Computed properties of Pd2AgB (R-3m)

Pd2AgB was derived from Pd2AuB (R-3m) by replacing Au by Ag.

We optimised the atoms and lattice with plane-wave PBEsol in our DFT code, keeping the symmetry. For comparison we relaxed it with the machine-learned potential PET-OMat-S.

Computing times, on virtual CPUs of a shared AMD EPYC server
Method | k-points | One run
PBEsol (our DFT code) | 13×13×13 | 30 s on 1 CPU
LAK (VASP) | 13×13×13 | not given
HSE06 (our DFT code) | 11×11×11 | 31 s on 8 CPUs
HSE03 (our DFT code) | 11×11×11 | 32 s on 8 CPUs
RPA@r2SCAN (VASP) | n/a | not given
PET-OMat-S | n/a | under 1 s on 1 CPU
One run is the wall time to compute the 4-atom cell from scratch, at fixed geometry with those k-points, plus any analysis of its bands, orbitals and charges, which differs between methods. The RPA's time for a cell covers about twenty starts of its program, on the primitive cell and several k-meshes, which count as one run.

The plasma energy is the unscreened one, from the bands' slopes on the Fermi surface, which was sampled on a fine grid of its own, and not on the k-mesh. It is not the plasmon's energy, which is shifted by transitions between bands. Among metals that have been measured, Drude fits to optical data mostly come within 10% of such values for simple and noble metals. They are up to about 40% lower for transition metals and their compounds, and lower still for strongly correlated ones. The mean over directions is a root mean square. The resistivity is only the part that phonons cause in a perfect, ordered crystal, by the Boltzmann equation with harmonic phonons and no thermal expansion. In tests, half of 74 compounds measured 1.1 to 2 times r2SCAN's value, or 1.2 to 2.1 times PBEsol's, in part from their defects. A quarter measured more, carbides often several times as much, and a few about a third less than was computed. The mean over directions is the inverse of the mean conductivity, and is near a polycrystal's value.

Method | Formation energy (eV/atom) | Volume per atom (Å³) | Resistivity from phonons at 300 K (mean over directions), in μΩ cm | Drude plasma energy (mean over directions), in eV
PBEsol | −0.156 | 13.63 | 8.5 | 5.73
PET-OMat-S | −0.142 | 14.41 | n/a | n/a

It has no band gap in PBEsol. It has none in HSE06 or HSE03 either.

At 0 K, PBEsol finds no imaginary vibration in a supercell of 500 atoms. The RPA's numerical error is about 5 meV per atom in a crystal with a clear gap and 15 in one without, or at times three times that, so it doesn't resolve smaller differences. In RPA@r2SCAN (VASP), at the PBEsol geometry and so with some strain energy, this crystal's formation energy from the elements is −0.136 eV/atom.

The crystal is trigonal (R-3m). Its primitive cell in POSCAR format:
Pd2AgB
1.0
1.5209 2.6343 0
-1.5209 2.6343 0
0 -1.7562 6.804
B Pd Ag
1 2 1
Direct
0.5 0.5 0.5
0.2238 0.2238 0.6714
0.7762 0.7762 0.3286
0 0 0